Relaxed structures: LiI

Hydrostatic pressure was applied to LiI. The atoms and the lattice relaxed at each pressure.

LiI (Fm-3m), relaxed in r2SCAN+SOC (VASP):
{"group": "Fm-3m", "cell": {"a": 6.02}, "sites": [["I", "4b", 0, 0, 0.5], ["Li", "4a", 0, 0, 0]]}

LiI (Fm-3m), at 1 GPa, relaxed in LDA (ABINIT):
{"group": "Fm-3m", "cell": {"a": 5.738}, "sites": [["I", "4b", 0, 0, 0.5], ["Li", "4a", 0, 0, 0]]}

LiI (Fm-3m), at 1 GPa, relaxed in r2SCAN+SOC (VASP):
{"group": "Fm-3m", "cell": {"a": 5.934}, "sites": [["I", "4b", 0, 0, 0.5], ["Li", "4a", 0, 0, 0]]}

LiI (Fm-3m), at 2 GPa, relaxed in LDA (ABINIT):
{"group": "Fm-3m", "cell": {"a": 5.679}, "sites": [["I", "4b", 0, 0, 0.5], ["Li", "4a", 0, 0, 0]]}

LiI (Fm-3m), at 2 GPa, relaxed in r2SCAN+SOC (VASP):
{"group": "Fm-3m", "cell": {"a": 5.862}, "sites": [["I", "4b", 0, 0, 0.5], ["Li", "4a", 0, 0, 0]]}

LiI (Fm-3m), at 3 GPa, relaxed in r2SCAN (VASP):
{"group": "Fm-3m", "cell": {"a": 5.783}, "sites": [["I", "4b", 0, 0, 0.5], ["Li", "4a", 0, 0, 0]]}

LiI (Fm-3m), at 3 GPa, relaxed in LDA (ABINIT):
{"group": "Fm-3m", "cell": {"a": 5.627}, "sites": [["I", "4b", 0, 0, 0.5], ["Li", "4a", 0, 0, 0]]}

LiI (Fm-3m), at 3 GPa, relaxed in r2SCAN+SOC (VASP):
{"group": "Fm-3m", "cell": {"a": 5.801}, "sites": [["I", "4b", 0, 0, 0.5], ["Li", "4a", 0, 0, 0]]}

LiI (Fm-3m), at 4 GPa, relaxed in r2SCAN (VASP):
{"group": "Fm-3m", "cell": {"a": 5.734}, "sites": [["I", "4b", 0, 0, 0.5], ["Li", "4a", 0, 0, 0]]}

LiI (Fm-3m), at 4 GPa, relaxed in LDA (ABINIT):
{"group": "Fm-3m", "cell": {"a": 5.582}, "sites": [["I", "4b", 0, 0, 0.5], ["Li", "4a", 0, 0, 0]]}

LiI (Fm-3m), at 4 GPa, relaxed in r2SCAN+SOC (VASP):
{"group": "Fm-3m", "cell": {"a": 5.746}, "sites": [["I", "4b", 0, 0, 0.5], ["Li", "4a", 0, 0, 0]]}
